Relaxed structures: Ni3Pb2S2

In Ni3Pb2S2, one Pb atom in 8 (8-fold site) was replaced by As, Cd or In. All runs used one cell of 28 atoms, in which the atoms and the lattice relaxed.

As substituting for Pb (8-fold site) in Ni3Pb2S2 (R-3m), 1 in 8, relaxed in r2SCAN (VASP):
{"group": "R-3m", "cell": {"a": 11.168, "c": 13.549}, "sites": [["As", "3b", 0, 0, 0.5], ["Ni", "18g", 0, 0.2327, 0.5], ["Ni", "18h", 0.0847, 0.1694, 0.1668], ["Pb", "3a", 0, 0, 0], ["Pb", "9d", 0, 0.5, 0.5], ["Pb", "9e", 0, 0.5, 0], ["S", "6c", 0, 0, 0.2718], ["S", "18h", 0.0023, 0.5012, 0.2736]]}

As substituting for Pb (8-fold site) in Ni3Pb2S2 (R-3m), 1 in 8, relaxed in PBEsol (VASP):
{"group": "R-3m", "cell": {"a": 11.017, "c": 13.454}, "sites": [["As", "3b", 0, 0, 0.5], ["Ni", "18g", 0, 0.2346, 0.5], ["Ni", "18h", 0.0843, 0.1686, 0.1674], ["Pb", "3a", 0, 0, 0], ["Pb", "9d", 0, 0.5, 0.5], ["Pb", "9e", 0, 0.5, 0], ["S", "6c", 0, 0, 0.2755], ["S", "18h", 0.0014, 0.5007, 0.2752]]}

Cd substituting for Pb (8-fold site) in Ni3Pb2S2 (R-3m), 1 in 8, relaxed in r2SCAN (VASP):
{"group": "R-3m", "cell": {"a": 11.158, "c": 13.689}, "sites": [["Cd", "3b", 0, 0, 0.5], ["Ni", "18g", 0, 0.2444, 0.5], ["Ni", "18h", 0.084, 0.168, 0.1626], ["Pb", "3a", 0, 0, 0], ["Pb", "9d", 0, 0.5, 0.5], ["Pb", "9e", 0, 0.5, 0], ["S", "6c", 0, 0, 0.2681], ["S", "18h", 0.0051, 0.5025, 0.2731]]}

Cd substituting for Pb (8-fold site) in Ni3Pb2S2 (R-3m), 1 in 8, relaxed in PBEsol (VASP):
{"group": "R-3m", "cell": {"a": 11.011, "c": 13.595}, "sites": [["Cd", "3b", 0, 0, 0.5], ["Ni", "18g", 0, 0.2451, 0.5], ["Ni", "18h", 0.0839, 0.1678, 0.1631], ["Pb", "3a", 0, 0, 0], ["Pb", "9d", 0, 0.5, 0.5], ["Pb", "9e", 0, 0.5, 0], ["S", "6c", 0, 0, 0.2706], ["S", "18h", 0.0047, 0.5023, 0.2749]]}

In substituting for Pb (8-fold site) in Ni3Pb2S2 (R-3m), 1 in 8, relaxed in r2SCAN (VASP):
{"group": "R-3m", "cell": {"a": 11.197, "c": 13.61}, "sites": [["In", "3b", 0, 0, 0.5], ["Ni", "18g", 0, 0.2401, 0.5], ["Ni", "18h", 0.084, 0.1679, 0.1638], ["Pb", "3a", 0, 0, 0], ["Pb", "9d", 0, 0.5, 0.5], ["Pb", "9e", 0, 0.5, 0], ["S", "6c", 0, 0, 0.2696], ["S", "18h", 0.0031, 0.5016, 0.2732]]}

In substituting for Pb (8-fold site) in Ni3Pb2S2 (R-3m), 1 in 8, relaxed in PBEsol (VASP):
{"group": "R-3m", "cell": {"a": 11.043, "c": 13.557}, "sites": [["In", "3b", 0, 0, 0.5], ["Ni", "18g", 0, 0.2418, 0.5], ["Ni", "18h", 0.0839, 0.1678, 0.1643], ["Pb", "3a", 0, 0, 0], ["Pb", "9d", 0, 0.5, 0.5], ["Pb", "9e", 0, 0.5, 0], ["S", "6c", 0, 0, 0.2718], ["S", "18h", 0.0026, 0.5013, 0.2747]]}
